Relaxed structures: HgBr

Shear strain was applied to HgBr between [110] and [001]. The strain is the decrease of the right angle between them, in hundredths of a radian. Only the atoms relaxed in the strained cells.

HgBr (I4/mmm), +1.12% shear strain between [110] and [001], relaxed in r2SCAN+D3(BJ) (VASP):
{"group": "C2/m", "cell": {"a": 6.566, "b": 6.566, "c": 6.5, "beta": 119.69}, "sites": [["Br", "4i", 0.1566, 0.5, 0.3121], ["Hg", "4i", 0.1148, 0, 0.2295]]}

HgBr (I4/mmm), +1.12% shear strain between [110] and [001], relaxed in rev-vdW-DF2 (VASP):
{"group": "C2/m", "cell": {"a": 6.563, "b": 6.563, "c": 6.526, "beta": 119.54}, "sites": [["Br", "4i", 0.1545, 0.5, 0.308], ["Hg", "4i", 0.1154, 0, 0.2308]]}

HgBr (I4/mmm), +2.25% shear strain between [110] and [001], relaxed in r2SCAN+D3(BJ) (VASP):
{"group": "C2/m", "cell": {"a": 6.567, "b": 6.566, "c": 6.468, "beta": 119.21}, "sites": [["Br", "4i", 0.1571, 0.5, 0.3121], ["Hg", "4i", 0.1148, 0, 0.2295]]}

HgBr (I4/mmm), +2.25% shear strain between [110] and [001], relaxed in rev-vdW-DF2 (VASP):
{"group": "C2/m", "cell": {"a": 6.564, "b": 6.563, "c": 6.494, "beta": 119.06}, "sites": [["Br", "4i", 0.1549, 0.5, 0.308], ["Hg", "4i", 0.1157, 0, 0.2308]]}

HgBr (I4/mmm), +3.38% shear strain between [110] and [001], relaxed in r2SCAN+D3(BJ) (VASP):
{"group": "C2/m", "cell": {"a": 6.567, "b": 6.566, "c": 6.436, "beta": 118.72}, "sites": [["Br", "4i", 0.1577, 0.5, 0.3122], ["Hg", "4i", 0.1148, 0, 0.2294]]}

HgBr (I4/mmm), +3.38% shear strain between [110] and [001], relaxed in rev-vdW-DF2 (VASP):
{"group": "C2/m", "cell": {"a": 6.564, "b": 6.563, "c": 6.462, "beta": 118.57}, "sites": [["Br", "4i", 0.1553, 0.5, 0.308], ["Hg", "4i", 0.1157, 0, 0.2308]]}
